Relaxed structures: Ga2TeSe

The Se and Te atoms of Ga2TeSe were arranged in different patterns on the sites that they share. All patterns used one cell of 16 atoms with 8 of these sites, and the atoms and the lattice relaxed.

Ga2TeSe (P63mc), relaxed in SCAN+rVV10 (VASP):
{"group": "P6_3mc", "cell": {"a": 3.919, "c": 16.461}, "sites": [["Ga", "2b", "1/3", "2/3", 0.673], ["Ga", "2b", "1/3", "2/3", 0.8203], ["Se", "2b", "1/3", "2/3", 0.1065], ["Te", "2b", "1/3", "2/3", 0.4003]]}

Ga2TeSe (P-3m1), P-3m1 order with 17% unlike pairs, relaxed in HSE06+D3 (VASP):
{"group": "P-3m1", "cell": {"a": 3.922, "c": 33.622}, "sites": [["Ga", "2d", "1/3", "2/3", 0.3333], ["Ga", "2d", "1/3", "2/3", 0.4058], ["Ga", "2d", "1/3", "2/3", 0.8441], ["Ga", "2d", "1/3", "2/3", 0.9172], ["Se", "2d", "1/3", "2/3", 0.0508], ["Se", "2d", "1/3", "2/3", 0.188], ["Te", "2d", "1/3", "2/3", 0.5548], ["Te", "2d", "1/3", "2/3", 0.706]]}

Ga2TeSe (P-3m1), P-3m1 order with 17% unlike pairs, relaxed in rev-vdW-DF2 (VASP):
{"group": "P-3m1", "cell": {"a": 3.953, "c": 32.911}, "sites": [["Ga", "2d", "1/3", "2/3", 0.332], ["Ga", "2d", "1/3", "2/3", 0.4061], ["Ga", "2d", "1/3", "2/3", 0.8436], ["Ga", "2d", "1/3", "2/3", 0.9184], ["Se", "2d", "1/3", "2/3", 0.0481], ["Se", "2d", "1/3", "2/3", 0.1901], ["Te", "2d", "1/3", "2/3", 0.5529], ["Te", "2d", "1/3", "2/3", 0.709]]}

Ga2TeSe (P-3m1), P-3m1 order with 17% unlike pairs, relaxed in r2SCAN+D3(BJ) (VASP):
{"group": "P-3m1", "cell": {"a": 3.918, "c": 33.023}, "sites": [["Ga", "2d", "1/3", "2/3", 0.3325], ["Ga", "2d", "1/3", "2/3", 0.4056], ["Ga", "2d", "1/3", "2/3", 0.8443], ["Ga", "2d", "1/3", "2/3", 0.918], ["Se", "2d", "1/3", "2/3", 0.0493], ["Se", "2d", "1/3", "2/3", 0.1885], ["Te", "2d", "1/3", "2/3", 0.5542], ["Te", "2d", "1/3", "2/3", 0.7077]]}

Ga2TeSe (P-3m1), P-3m1 order with 17% unlike pairs, relaxed in LDA (GPAW):
{"group": "P-3m1", "cell": {"a": 3.878, "c": 32.138}, "sites": [["Ga", "2d", "1/3", "2/3", 0.3318], ["Ga", "2d", "1/3", "2/3", 0.4065], ["Ga", "2d", "1/3", "2/3", 0.8433], ["Ga", "2d", "1/3", "2/3", 0.9185], ["Se", "2d", "1/3", "2/3", 0.0475], ["Se", "2d", "1/3", "2/3", 0.1909], ["Te", "2d", "1/3", "2/3", 0.5521], ["Te", "2d", "1/3", "2/3", 0.7095]]}

Ga2TeSe (P-3m1), P-3m1 order with 0% unlike pairs, relaxed in HSE06+D3 (VASP):
{"group": "P-3m1", "cell": {"a": 3.92, "c": 16.713}, "sites": [["Ga", "2d", "1/3", "2/3", 0.1878], ["Ga", "2d", "1/3", "2/3", 0.3341], ["Se", "2d", "1/3", "2/3", 0.6014], ["Te", "2d", "1/3", "2/3", 0.8914]]}

Ga2TeSe (P-3m1), P-3m1 order with 0% unlike pairs, relaxed in rev-vdW-DF2 (VASP):
{"group": "P-3m1", "cell": {"a": 3.954, "c": 16.454}, "sites": [["Ga", "2d", "1/3", "2/3", 0.6643], ["Ga", "2d", "1/3", "2/3", 0.8132], ["Se", "2d", "1/3", "2/3", 0.403], ["Te", "2d", "1/3", "2/3", 0.1048]]}

Ga2TeSe (P-3m1), P-3m1 order with 0% unlike pairs, relaxed in r2SCAN+D3(BJ) (VASP):
{"group": "P-3m1", "cell": {"a": 3.917, "c": 16.504}, "sites": [["Ga", "2d", "1/3", "2/3", 0.6648], ["Ga", "2d", "1/3", "2/3", 0.8118], ["Se", "2d", "1/3", "2/3", 0.4008], ["Te", "2d", "1/3", "2/3", 0.1078]]}

Ga2TeSe (P-3m1), P-3m1 order with 0% unlike pairs, relaxed in LDA (GPAW):
{"group": "P-3m1", "cell": {"a": 3.877, "c": 16.058}, "sites": [["Ga", "2d", "1/3", "2/3", 0.1863], ["Ga", "2d", "1/3", "2/3", 0.3364], ["Se", "2d", "1/3", "2/3", 0.5953], ["Te", "2d", "1/3", "2/3", 0.8965]]}

Ga2TeSe (P-3m1), P-3m1 order with 0% unlike pairs, relaxed in SCAN+rVV10 (VASP):
{"group": "P-3m1", "cell": {"a": 3.917, "c": 16.599}, "sites": [["Ga", "2d", "1/3", "2/3", 0.6652], ["Ga", "2d", "1/3", "2/3", 0.811], ["Se", "2d", "1/3", "2/3", 0.4005], ["Te", "2d", "1/3", "2/3", 0.1089]]}

Ga2TeSe (P-6m2), relaxed in HSE06+D3 (VASP):
{"group": "P-6m2", "cell": {"a": 3.923, "c": 33.58}, "sites": [["Ga", "2h", "1/3", "2/3", 0.2024], ["Ga", "2h", "1/3", "2/3", 0.2753], ["Ga", "2i", "2/3", "1/3", 0.0366], ["Ga", "2i", "2/3", "1/3", 0.4637], ["Se", "2h", "1/3", "2/3", 0.0686], ["Se", "2i", "2/3", "1/3", 0.1703], ["Te", "2h", "1/3", "2/3", 0.4242], ["Te", "2i", "2/3", "1/3", 0.3147]]}

Ga2TeSe (P-6m2), relaxed in rev-vdW-DF2 (VASP):
{"group": "P-6m2", "cell": {"a": 3.954, "c": 32.925}, "sites": [["Ga", "2h", "1/3", "2/3", 0.2018], ["Ga", "2h", "1/3", "2/3", 0.2762], ["Ga", "2i", "2/3", "1/3", 0.0374], ["Ga", "2i", "2/3", "1/3", 0.463], ["Se", "2h", "1/3", "2/3", 0.071], ["Se", "2i", "2/3", "1/3", 0.1682], ["Te", "2h", "1/3", "2/3", 0.422], ["Te", "2i", "2/3", "1/3", 0.3172]]}

Ga2TeSe (P-6m2), relaxed in r2SCAN+D3(BJ) (VASP):
{"group": "P-6m2", "cell": {"a": 3.917, "c": 33.008}, "sites": [["Ga", "2h", "1/3", "2/3", 0.2015], ["Ga", "2h", "1/3", "2/3", 0.275], ["Ga", "2i", "2/3", "1/3", 0.0369], ["Ga", "2i", "2/3", "1/3", 0.4634], ["Se", "2h", "1/3", "2/3", 0.0697], ["Se", "2i", "2/3", "1/3", 0.1687], ["Te", "2h", "1/3", "2/3", 0.4232], ["Te", "2i", "2/3", "1/3", 0.3152]]}

Ga2TeSe (P-6m2), relaxed in LDA (GPAW):
{"group": "P-6m2", "cell": {"a": 3.878, "c": 32.103}, "sites": [["Ga", "2h", "1/3", "2/3", 0.2009], ["Ga", "2h", "1/3", "2/3", 0.276], ["Ga", "2i", "2/3", "1/3", 0.0377], ["Ga", "2i", "2/3", "1/3", 0.4626], ["Se", "2h", "1/3", "2/3", 0.0718], ["Se", "2i", "2/3", "1/3", 0.1668], ["Te", "2h", "1/3", "2/3", 0.4211], ["Te", "2i", "2/3", "1/3", 0.3174]]}

Ga2TeSe (P-6m2), relaxed in SCAN+rVV10 (VASP):
{"group": "P-6m2", "cell": {"a": 3.919, "c": 33.316}, "sites": [["Ga", "2h", "1/3", "2/3", 0.2028], ["Ga", "2h", "1/3", "2/3", 0.2754], ["Ga", "2i", "2/3", "1/3", 0.0365], ["Ga", "2i", "2/3", "1/3", 0.4638], ["Se", "2h", "1/3", "2/3", 0.0691], ["Se", "2i", "2/3", "1/3", 0.1701], ["Te", "2h", "1/3", "2/3", 0.4239], ["Te", "2i", "2/3", "1/3", 0.3152]]}
